Relaxed structures: BaCa4Pd5

In BaCa4Pd5, one Pd atom in 20 (13-fold site) was replaced by Pt or Au. All runs used one cell of 40 atoms, in which the atoms and the lattice relaxed.

BaCa4Pd5 (P4/mmm), relaxed in r2SCAN:
{"group": "P4/mmm", "cell": {"a": 3.582, "c": 17.808}, "sites": [["Ba", "1a", 0, 0, 0], ["Ca", "2g", 0, 0, 0.2111], ["Ca", "2g", 0, 0, 0.4035], ["Pd", "1d", 0.5, 0.5, 0.5], ["Pd", "2h", 0.5, 0.5, 0.1242], ["Pd", "2h", 0.5, 0.5, 0.3078]]}

BaCa4Pd5 (P4/mmm), relaxed in PBEsol:
{"group": "P4/mmm", "cell": {"a": 3.541, "c": 17.553}, "sites": [["Ba", "1a", 0, 0, 0], ["Ca", "2g", 0, 0, 0.2107], ["Ca", "2g", 0, 0, 0.4034], ["Pd", "1d", 0.5, 0.5, 0.5], ["Pd", "2h", 0.5, 0.5, 0.1226], ["Pd", "2h", 0.5, 0.5, 0.3075]]}

Pt substituting for Pd (13-fold site) in BaCa4Pd5 (P4/mmm), 1 in 20, relaxed in r2SCAN:
{"group": "I4mm", "cell": {"a": 7.163, "c": 35.572}, "sites": [["Ba", "8c", 0.249, 0.249, 0.2504], ["Ca", "8c", 0.2475, 0.2475, 0.3552], ["Ca", "8c", 0.249, 0.249, 0.9517], ["Ca", "8c", 0.2497, 0.2497, 0.5482], ["Ca", "8c", 0.2499, 0.2499, 0.6446], ["Pd", "2a", 0, 0, 0.0004], ["Pd", "2a", 0, 0, 0.0961], ["Pd", "2a", 0, 0, 0.1874], ["Pd", "2a", 0, 0, 0.4053], ["Pd", "2a", 0, 0, 0.4995], ["Pd", "2a", 0, 0, 0.5962], ["Pd", "2a", 0, 0, 0.6879], ["Pd", "2a", 0, 0, 0.8126], ["Pd", "2a", 0, 0, 0.9029], ["Pd", "4b", 0, 0.5, 0.0961], ["Pd", "4b", 0, 0.5, 0.1883], ["Pd", "4b", 0, 0.5, 0.3123], ["Pd", "4b", 0, 0.5, 0.4036], ["Pd", "4b", 0, 0.5, 0.5], ["Pt", "2a", 0, 0, 0.3106]]}

Pt substituting for Pd (13-fold site) in BaCa4Pd5 (P4/mmm), 1 in 20, relaxed in PBEsol:
{"group": "I4mm", "cell": {"a": 7.083, "c": 35.066}, "sites": [["Ba", "8c", 0.2491, 0.2491, 0.2504], ["Ca", "8c", 0.2477, 0.2477, 0.3551], ["Ca", "8c", 0.2491, 0.2491, 0.9516], ["Ca", "8c", 0.2498, 0.2498, 0.5483], ["Ca", "8c", 0.2499, 0.2499, 0.6448], ["Pd", "2a", 0, 0, 0.0004], ["Pd", "2a", 0, 0, 0.0963], ["Pd", "2a", 0, 0, 0.1881], ["Pd", "2a", 0, 0, 0.4049], ["Pd", "2a", 0, 0, 0.4996], ["Pd", "2a", 0, 0, 0.5964], ["Pd", "2a", 0, 0, 0.6887], ["Pd", "2a", 0, 0, 0.8118], ["Pd", "2a", 0, 0, 0.9028], ["Pd", "4b", 0, 0.5, 0.0962], ["Pd", "4b", 0, 0.5, 0.189], ["Pd", "4b", 0, 0.5, 0.3115], ["Pd", "4b", 0, 0.5, 0.4035], ["Pd", "4b", 0, 0.5, 0.5], ["Pt", "2a", 0, 0, 0.3101]]}

Au substituting for Pd (13-fold site) in BaCa4Pd5 (P4/mmm), 1 in 20, relaxed in r2SCAN:
{"group": "I4mm", "cell": {"a": 7.168, "c": 35.734}, "sites": [["Au", "2a", 0, 0, 0.3125], ["Ba", "8c", 0.2484, 0.2484, 0.7489], ["Ca", "8c", 0.2458, 0.2458, 0.8565], ["Ca", "8c", 0.2491, 0.2491, 0.4523], ["Ca", "8c", 0.2496, 0.2496, 0.144], ["Ca", "8c", 0.2497, 0.2497, 0.0483], ["Pd", "2a", 0, 0, 0.0959], ["Pd", "2a", 0, 0, 0.1879], ["Pd", "2a", 0, 0, 0.4035], ["Pd", "2a", 0, 0, 0.5006], ["Pd", "2a", 0, 0, 0.5959], ["Pd", "2a", 0, 0, 0.6873], ["Pd", "2a", 0, 0, 0.811], ["Pd", "2a", 0, 0, 0.9056], ["Pd", "2a", 0, 0, 0.9998], ["Pd", "4b", 0, 0.5, 0.0003], ["Pd", "4b", 0, 0.5, 0.0959], ["Pd", "4b", 0, 0.5, 0.1877], ["Pd", "4b", 0, 0.5, 0.3122], ["Pd", "4b", 0, 0.5, 0.4041]]}

Au substituting for Pd (13-fold site) in BaCa4Pd5 (P4/mmm), 1 in 20, relaxed in PBEsol:
{"group": "I4mm", "cell": {"a": 7.084, "c": 35.267}, "sites": [["Au", "2a", 0, 0, 0.3119], ["Ba", "8c", 0.2484, 0.2484, 0.749], ["Ca", "8c", 0.2459, 0.2459, 0.8562], ["Ca", "8c", 0.2491, 0.2491, 0.4522], ["Ca", "8c", 0.2497, 0.2497, 0.1442], ["Ca", "8c", 0.2497, 0.2497, 0.0483], ["Pd", "2a", 0, 0, 0.0961], ["Pd", "2a", 0, 0, 0.1886], ["Pd", "2a", 0, 0, 0.4033], ["Pd", "2a", 0, 0, 0.5007], ["Pd", "2a", 0, 0, 0.5961], ["Pd", "2a", 0, 0, 0.6881], ["Pd", "2a", 0, 0, 0.8102], ["Pd", "2a", 0, 0, 0.9054], ["Pd", "2a", 0, 0, 0.9998], ["Pd", "4b", 0, 0.5, 0.0003], ["Pd", "4b", 0, 0.5, 0.0961], ["Pd", "4b", 0, 0.5, 0.1885], ["Pd", "4b", 0, 0.5, 0.3114], ["Pd", "4b", 0, 0.5, 0.404]]}
